Crystal record: Ca2PtAuN (P4/mmm)

Ca2PtAuN was modelled from Ca2NiAuN (P4/mmm) by replacing Ni by Pt.

We optimised the atoms and lattice with plane-wave r2SCAN in our DFT code, keeping the symmetry. For comparison we relaxed it with the hybrid HSE06 (our DFT code).

Computing times, on virtual CPUs of a shared AMD EPYC server
Method | k-points | One run
r2SCAN (our DFT code) | 7×7×10 | 27 s on 1 CPU
r2SCAN+rVV10 (our DFT code) | 7×7×10 | 24 s on 1 CPU
OFR2 (VASP) | 7×7×10 | not given
HSE06 (our DFT code) | 6×6×8 | 92 s on 2 CPUs
One run is the wall time to compute the 5-atom cell from scratch, at fixed geometry with those k-points, plus any analysis of its bands, orbitals and charges, which differs between methods.

The plasma energy is the unscreened one, from the bands' slopes on the Fermi surface, which was sampled on a fine grid of its own, and not on the k-mesh. It is not the plasmon's energy, which is shifted by transitions between bands. Among metals that have been measured, Drude fits to optical data mostly come within 10% of such values for simple and noble metals. They are up to about 40% lower for transition metals and their compounds, and lower still for strongly correlated ones. The mean over directions is a root mean square, and can be far from the value in any one direction: here the values in the basal plane and along c differ by a factor of up to 2.0. Spin-orbit coupling can matter with Au and Pt: in tests on metals with 5d elements, it lowered the plasma energy by 5% typically and 17% at most. The resistivity is only the part that phonons cause in a perfect, ordered crystal, by the Boltzmann equation with harmonic phonons and no thermal expansion. In tests, half of 74 compounds measured 1.1 to 2 times r2SCAN's value, or 1.2 to 2.1 times PBEsol's, in part from their defects. A quarter measured more, carbides often several times as much, and a few about a third less than was computed. Spin-orbit coupling is left out, and can matter with Au or Pt: in tests with Ta, W, Re, Ir and Pt, leaving it out put the resistivity 4 to 36% low. The mean over directions is the inverse of the mean conductivity, and is near a polycrystal's value. HSE06 tends to make a metal's bands too wide and its moments too large, so a GGA is often nearer to measurement.

data_Ca2PtAuN
_symmetry_space_group_name_H-M 'P4/mmm'
_symmetry_Int_Tables_number 123
_cell_length_a 4.989
_cell_length_b 4.989
_cell_length_c 3.859
_cell_angle_alpha 90
_cell_angle_beta 90
_cell_angle_gamma 90
loop_
_atom_site_label
_atom_site_fract_x
_atom_site_fract_y
_atom_site_fract_z
N1 0 0 0.5
Ca1 0 0.5 0.5
Pt1 0 0 0
Au1 0.5 0.5 0

Formation energy (eV/atom): r2SCAN gives −0.833, HSE06 gives −0.694
Volume per atom (Å³): r2SCAN gives 19.21, HSE06 gives 19.40
Resistivity from phonons at 300 K (mean over directions), in μΩ cm: r2SCAN gives 14.1
Drude plasma energy (mean over directions), in eV: r2SCAN gives 4.54

It has no band gap in r2SCAN. It has none in HSE06 either.

At 0 K, r2SCAN finds no imaginary vibration in a supercell of 80 atoms.